Relaxed structures: Ga6Al2P7As

One point defect at a time was put into Ga6Al2P7As: Al vacancy (next to 4 P); P-on-Ga antisite (site 2 of 6); Ga vacancy (site 5 of 6). The perfect cell has 48 atoms. Its lattice was held, and the atoms relaxed.

Ga6Al2P7As (P3m1), relaxed in PBEsol (VASP):
{"group": "P3m1", "cell": {"a": 3.857, "c": 25.429}, "sites": [["Al", "1a", 0, 0, 0.6246], ["Al", "1b", "1/3", "2/3", 0.9969], ["As", "1a", 0, 0, 0.0324], ["Ga", "1a", 0, 0, 0.1287], ["Ga", "1a", 0, 0, 0.3762], ["Ga", "1a", 0, 0, 0.8725], ["Ga", "1b", "1/3", "2/3", 0.2523], ["Ga", "1b", "1/3", "2/3", 0.5], ["Ga", "1b", "1/3", "2/3", 0.7486], ["P", "1a", 0, 0, 0.2832], ["P", "1a", 0, 0, 0.5312], ["P", "1a", 0, 0, 0.7796], ["P", "1b", "1/3", "2/3", 0.1593], ["P", "1b", "1/3", "2/3", 0.4071], ["P", "1b", "1/3", "2/3", 0.6557], ["P", "1b", "1/3", "2/3", 0.9036]]}

A neutral Al vacancy (next to 4 P) in Ga6Al2P7As (P3m1), 48-atom cell, relaxed in r2SCAN (VASP):
{"group": "P31m", "cell": {"a": 6.692, "c": 25.482}, "sites": [["Al", "2b", "1/3", "2/3", 0.375], ["Al", "3c", 0, 0.6666, 0.0037], ["As", "1a", 0, 0, 0.968], ["As", "2b", "1/3", "2/3", 0.968], ["Ga", "1a", 0, 0, 0.1286], ["Ga", "1a", 0, 0, 0.6231], ["Ga", "1a", 0, 0, 0.8714], ["Ga", "2b", "1/3", "2/3", 0.129], ["Ga", "2b", "1/3", "2/3", 0.6219], ["Ga", "2b", "1/3", "2/3", 0.8716], ["Ga", "3c", 0, 0.6662, 0.747], ["Ga", "3c", 0, 0.6683, 0.2546], ["Ga", "3c", 0, 0.6727, 0.4972], ["P", "1a", 0, 0, 0.221], ["P", "1a", 0, 0, 0.4638], ["P", "1a", 0, 0, 0.7164], ["P", "2b", "1/3", "2/3", 0.2221], ["P", "2b", "1/3", "2/3", 0.4683], ["P", "2b", "1/3", "2/3", 0.7156], ["P", "3c", 0, 0.6663, 0.8404], ["P", "3c", 0, 0.6664, 0.0968], ["P", "3c", 0, 0.6682, 0.5915], ["P", "3c", 0, 0.6802, 0.3463]]}

A neutral Al vacancy (next to 4 P) in Ga6Al2P7As (P3m1), 48-atom cell, relaxed in PBEsol (VASP):
{"group": "P31m", "cell": {"a": 6.68, "c": 25.429}, "sites": [["Al", "2b", "1/3", "2/3", 0.3736], ["Al", "3c", 0, 0.6661, 0.0047], ["As", "1a", 0, 0, 0.968], ["As", "2b", "1/3", "2/3", 0.9678], ["Ga", "1a", 0, 0, 0.1292], ["Ga", "1a", 0, 0, 0.6221], ["Ga", "1a", 0, 0, 0.8712], ["Ga", "2b", "1/3", "2/3", 0.1309], ["Ga", "2b", "1/3", "2/3", 0.6209], ["Ga", "2b", "1/3", "2/3", 0.8711], ["Ga", "3c", 0, 0.6662, 0.7463], ["Ga", "3c", 0, 0.6702, 0.2564], ["Ga", "3c", 0, 0.6753, 0.496], ["P", "1a", 0, 0, 0.2215], ["P", "1a", 0, 0, 0.4595], ["P", "1a", 0, 0, 0.7156], ["P", "2b", "1/3", "2/3", 0.2241], ["P", "2b", "1/3", "2/3", 0.4676], ["P", "2b", "1/3", "2/3", 0.7148], ["P", "3c", 0, 0.6656, 0.0981], ["P", "3c", 0, 0.6665, 0.8399], ["P", "3c", 0, 0.6686, 0.5904], ["P", "3c", 0, 0.6958, 0.3483]]}

A neutral P-on-Ga antisite (site 2 of 6) in Ga6Al2P7As (P3m1), 48-atom cell, relaxed in r2SCAN (VASP):
{"group": "P31m", "cell": {"a": 6.692, "c": 25.482}, "sites": [["Al", "1a", 0, 0, 0.0029], ["Al", "2b", "1/3", "2/3", 0.0026], ["Al", "3c", 0, 0.334, 0.3756], ["As", "3c", 0, 0.3332, 0.9679], ["Ga", "1a", 0, 0, 0.4996], ["Ga", "1a", 0, 0, 0.748], ["Ga", "2b", "1/3", "2/3", 0.2518], ["Ga", "2b", "1/3", "2/3", 0.5003], ["Ga", "2b", "1/3", "2/3", 0.748], ["Ga", "3c", 0, 0.3331, 0.624], ["Ga", "3c", 0, 0.3333, 0.8717], ["Ga", "3c", 0, 0.3344, 0.1267], ["P", "1a", 0, 0, 0.0961], ["P", "1a", 0, 0, 0.2504], ["P", "1a", 0, 0, 0.3464], ["P", "1a", 0, 0, 0.5928], ["P", "1a", 0, 0, 0.841], ["P", "2b", "1/3", "2/3", 0.0958], ["P", "2b", "1/3", "2/3", 0.3445], ["P", "2b", "1/3", "2/3", 0.5932], ["P", "2b", "1/3", "2/3", 0.841], ["P", "3c", 0, 0.3332, 0.717], ["P", "3c", 0, 0.3339, 0.4687], ["P", "3c", 0, 0.3395, 0.2194]]}

A neutral P-on-Ga antisite (site 2 of 6) in Ga6Al2P7As (P3m1), 48-atom cell, relaxed in PBEsol (VASP):
{"group": "P31m", "cell": {"a": 6.68, "c": 25.429}, "sites": [["Al", "1a", 0, 0, 0.0035], ["Al", "2b", "1/3", "2/3", 0.0034], ["Al", "3c", 0, 0.333, 0.375], ["As", "3c", 0, 0.3332, 0.9678], ["Ga", "1a", 0, 0, 0.4998], ["Ga", "1a", 0, 0, 0.7476], ["Ga", "2b", "1/3", "2/3", 0.2522], ["Ga", "2b", "1/3", "2/3", 0.4996], ["Ga", "2b", "1/3", "2/3", 0.7477], ["Ga", "3c", 0, 0.3332, 0.8715], ["Ga", "3c", 0, 0.3334, 0.6237], ["Ga", "3c", 0, 0.3343, 0.1277], ["P", "1a", 0, 0, 0.0971], ["P", "1a", 0, 0, 0.2499], ["P", "1a", 0, 0, 0.3436], ["P", "1a", 0, 0, 0.5928], ["P", "1a", 0, 0, 0.8407], ["P", "2b", "1/3", "2/3", 0.0969], ["P", "2b", "1/3", "2/3", 0.3445], ["P", "2b", "1/3", "2/3", 0.5927], ["P", "2b", "1/3", "2/3", 0.8408], ["P", "3c", 0, 0.3328, 0.4684], ["P", "3c", 0, 0.3334, 0.7167], ["P", "3c", 0, 0.3397, 0.2204]]}

A neutral Ga vacancy (site 5 of 6) in Ga6Al2P7As (P3m1), 48-atom cell, relaxed in r2SCAN (VASP):
{"group": "P31m", "cell": {"a": 6.692, "c": 25.482}, "sites": [["Al", "1a", 0, 0, 0.3753], ["Al", "2b", "1/3", "2/3", 0.3754], ["Al", "3c", 0, 0.6802, 0.0004], ["As", "1a", 0, 0, 0.9556], ["As", "2b", "1/3", "2/3", 0.9677], ["Ga", "1a", 0, 0, 0.1268], ["Ga", "1a", 0, 0, 0.6253], ["Ga", "2b", "1/3", "2/3", 0.1253], ["Ga", "2b", "1/3", "2/3", 0.6257], ["Ga", "2b", "1/3", "2/3", 0.871], ["Ga", "3c", 0, 0.6663, 0.2507], ["Ga", "3c", 0, 0.6664, 0.5008], ["Ga", "3c", 0, 0.6682, 0.7513], ["P", "1a", 0, 0, 0.2199], ["P", "1a", 0, 0, 0.469], ["P", "1a", 0, 0, 0.7179], ["P", "2b", "1/3", "2/3", 0.219], ["P", "2b", "1/3", "2/3", 0.469], ["P", "2b", "1/3", "2/3", 0.7191], ["P", "3c", 0, 0.6664, 0.3442], ["P", "3c", 0, 0.6664, 0.594], ["P", "3c", 0, 0.669, 0.0943], ["P", "3c", 0, 0.6799, 0.8435]]}

A neutral Ga vacancy (site 5 of 6) in Ga6Al2P7As (P3m1), 48-atom cell, relaxed in PBEsol (VASP):
{"group": "P31m", "cell": {"a": 6.68, "c": 25.429}, "sites": [["Al", "1a", 0, 0, 0.3754], ["Al", "2b", "1/3", "2/3", 0.3756], ["Al", "3c", 0, 0.6864, 0.9991], ["As", "1a", 0, 0, 0.9486], ["As", "2b", "1/3", "2/3", 0.9668], ["Ga", "1a", 0, 0, 0.127], ["Ga", "1a", 0, 0, 0.6258], ["Ga", "2b", "1/3", "2/3", 0.1241], ["Ga", "2b", "1/3", "2/3", 0.6272], ["Ga", "2b", "1/3", "2/3", 0.8696], ["Ga", "3c", 0, 0.6655, 0.2502], ["Ga", "3c", 0, 0.6662, 0.5015], ["Ga", "3c", 0, 0.6701, 0.7529], ["P", "1a", 0, 0, 0.2199], ["P", "1a", 0, 0, 0.4696], ["P", "1a", 0, 0, 0.7184], ["P", "2b", "1/3", "2/3", 0.2181], ["P", "2b", "1/3", "2/3", 0.4695], ["P", "2b", "1/3", "2/3", 0.7209], ["P", "3c", 0, 0.6658, 0.5949], ["P", "3c", 0, 0.6662, 0.3438], ["P", "3c", 0, 0.6706, 0.0934], ["P", "3c", 0, 0.6927, 0.8455]]}
